Relaxed structures: Zr2Nb2AlGa

The Al and Ga atoms of Zr2Nb2AlGa were arranged in different patterns on the sites that they share. All patterns used one cell of 24 atoms with 8 of these sites, and the atoms and the lattice relaxed.

Zr2Nb2AlGa (P4/nmm), relaxed in r2SCAN (VASP):
{"group": "P4/nmm", "origin": 2, "cell": {"a": 3.877, "c": 15.31}, "sites": [["Al", "2c", 0.25, 0.25, 0.3667], ["Ga", "2c", 0.25, 0.25, 0.868], ["Nb", "2a", 0.25, 0.75, 0], ["Nb", "2b", 0.25, 0.75, 0.5], ["Zr", "2c", 0.25, 0.25, 0.177], ["Zr", "2c", 0.25, 0.25, 0.6806]]}

Zr2Nb2AlGa (P4/nmm), relaxed in PBEsol (VASP):
{"group": "P4/nmm", "origin": 2, "cell": {"a": 3.84, "c": 15.199}, "sites": [["Al", "2c", 0.25, 0.25, 0.6339], ["Ga", "2c", 0.25, 0.25, 0.1323], ["Nb", "2a", 0.25, 0.75, 0], ["Nb", "2b", 0.25, 0.75, 0.5], ["Zr", "2c", 0.25, 0.25, 0.3184], ["Zr", "2c", 0.25, 0.25, 0.8227]]}

Zr2Nb2AlGa (Imma), unstable to distortion according to a learned potential, relaxed in PBEsol (VASP):
{"group": "Imma", "cell": {"a": 5.435, "b": 5.435, "c": 30.371}, "sites": [["Al", "4e", 0, 0.25, 0.1917], ["Al", "4e", 0, 0.25, 0.9416], ["Ga", "4e", 0, 0.25, 0.4416], ["Ga", "4e", 0, 0.25, 0.6916], ["Nb", "16j", 0.2498, 0.0001, 0.875], ["Zr", "4e", 0, 0.25, 0.0356], ["Zr", "4e", 0, 0.25, 0.2856], ["Zr", "4e", 0, 0.25, 0.5351], ["Zr", "4e", 0, 0.25, 0.7851]]}

Zr2Nb2AlGa (I4mm), unstable to distortion according to a learned potential, relaxed in PBEsol (VASP):
{"group": "I4mm", "cell": {"a": 5.434, "c": 30.382}, "sites": [["Al", "2a", 0, 0, 0.0669], ["Al", "2a", 0, 0, 0.3156], ["Al", "4b", 0, 0.5, 0.4333], ["Ga", "2a", 0, 0, 0.5668], ["Ga", "2a", 0, 0, 0.8155], ["Ga", "4b", 0, 0.5, 0.1828], ["Nb", "8c", 0.2497, 0.2497, 0], ["Nb", "8c", 0.25, 0.25, 0.7492], ["Zr", "2a", 0, 0, 0.1605], ["Zr", "2a", 0, 0, 0.4098], ["Zr", "2a", 0, 0, 0.6601], ["Zr", "2a", 0, 0, 0.9093], ["Zr", "4b", 0, 0.5, 0.0899], ["Zr", "4b", 0, 0.5, 0.3386]]}

Zr2Nb2AlGa (P4mm), relaxed in r2SCAN (VASP):
{"group": "P4mm", "cell": {"a": 3.879, "c": 7.65}, "sites": [["Al", "1b", 0.5, 0.5, 0.2666], ["Ga", "1a", 0, 0, 0.7356], ["Nb", "2c", 0, 0.5, 0.0009], ["Zr", "1a", 0, 0, 0.3602], ["Zr", "1b", 0.5, 0.5, 0.6455]]}

Zr2Nb2AlGa (P4mm), relaxed in PBEsol (VASP):
{"group": "P4mm", "cell": {"a": 3.843, "c": 7.596}, "sites": [["Al", "1b", 0.5, 0.5, 0.2676], ["Ga", "1a", 0, 0, 0.7347], ["Nb", "2c", 0, 0.5, 0.0005], ["Zr", "1a", 0, 0, 0.3618], ["Zr", "1b", 0.5, 0.5, 0.6447]]}
